Relaxed structures: TiSe

One point defect at a time was put into TiSe: Ti vacancy; Se interstitial. The perfect cell has 32 atoms. Its lattice was held, and the atoms relaxed.

A neutral Ti vacancy in TiSe (Pnma), 32-atom cell, relaxed in PBE:
31
Lattice="-6.4762 0 -6.2673 6.4762 0 -6.2673 0 -6.9427 -6.2673" pbc="T T T"
Se 1.534 -6.075 -16.117
Ti -3.214 -6.075 -14.435
Ti 0.058 -6.075 -13.764
Ti 0.027 -2.599 -13.773
Se 1.807 -4.346 -13.04
Se -1.85 -6.075 -12.035
Se 4.673 -6.075 -12.004
Se -1.797 -2.569 -12.038
Ti -0.049 -4.333 -11.291
Ti -0.011 -0.797 -11.272
Ti -3.244 -4.198 -10.676
Ti 3.196 -4.337 -10.646
Se 1.394 -6.075 -9.904
Se -5.075 -2.6 -9.896
Se 1.402 -2.607 -9.896
Se 5.071 -4.358 -8.899
Se -1.466 -4.346 -8.884
Se -1.405 -0.849 -8.899
Ti 3.276 -2.655 -8.181
Ti -3.2 -2.552 -8.181
Ti -0.009 -6.075 -7.506
Ti 0.027 -2.608 -7.505
Se 1.807 -4.344 -6.778
Se -4.669 -0.863 -6.778
Se 1.807 -0.861 -6.773
Se -1.797 -2.638 -5.771
Ti -0.011 -4.41 -5.004
Ti -0.049 -0.874 -5.024
Ti -3.244 -1.009 -4.408
Ti 3.196 -0.87 -4.379
Se -1.466 -0.861 -2.617

A neutral Se interstitial in TiSe (Pnma), 32-atom cell, relaxed in PBE:
33
Lattice="-6.4762 0 -6.2673 6.4762 0 -6.2673 0 -6.9427 -6.2673" pbc="T T T"
Se 1.316 -6.133 -16.157
Ti 0.882 -4.058 -14.771
Ti 3.255 -6.147 -14.471
Ti -3.227 -5.951 -14.478
Ti -0.024 -6.233 -13.678
Se 0.206 -2.433 -13.162
Se 2.138 -4.64 -12.806
Se 4.705 -6.062 -12.028
Se -1.88 -5.972 -12.008
Se -2.148 -2.591 -11.944
Ti -0.055 -4.263 -11.421
Ti -0.064 -0.848 -11.331
Ti 3.17 -4.296 -10.586
Ti -3.385 -4.342 -10.541
Se 1.319 -5.988 -9.869
Se 1.349 -2.571 -9.878
Se -1.474 -4.297 -8.888
Se 4.956 -4.266 -8.913
Se -1.474 -0.84 -8.905
Ti 3.192 -2.571 -8.18
Ti -3.27 -2.536 -8.108
Ti 0.047 -5.973 -7.499
Ti -0.003 -2.574 -7.492
Se 1.78 -4.271 -6.741
Se 1.802 -0.881 -6.749
Se -4.409 -0.572 -6.648
Se -1.869 -2.556 -5.755
Ti -0.116 -0.79 -5.06
Ti -0.08 -4.274 -5.038
Ti 3.186 -0.689 -4.359
Ti -3.321 -0.815 -4.34
Se 1.472 -2.397 -3.831
Se -1.46 -0.855 -2.671
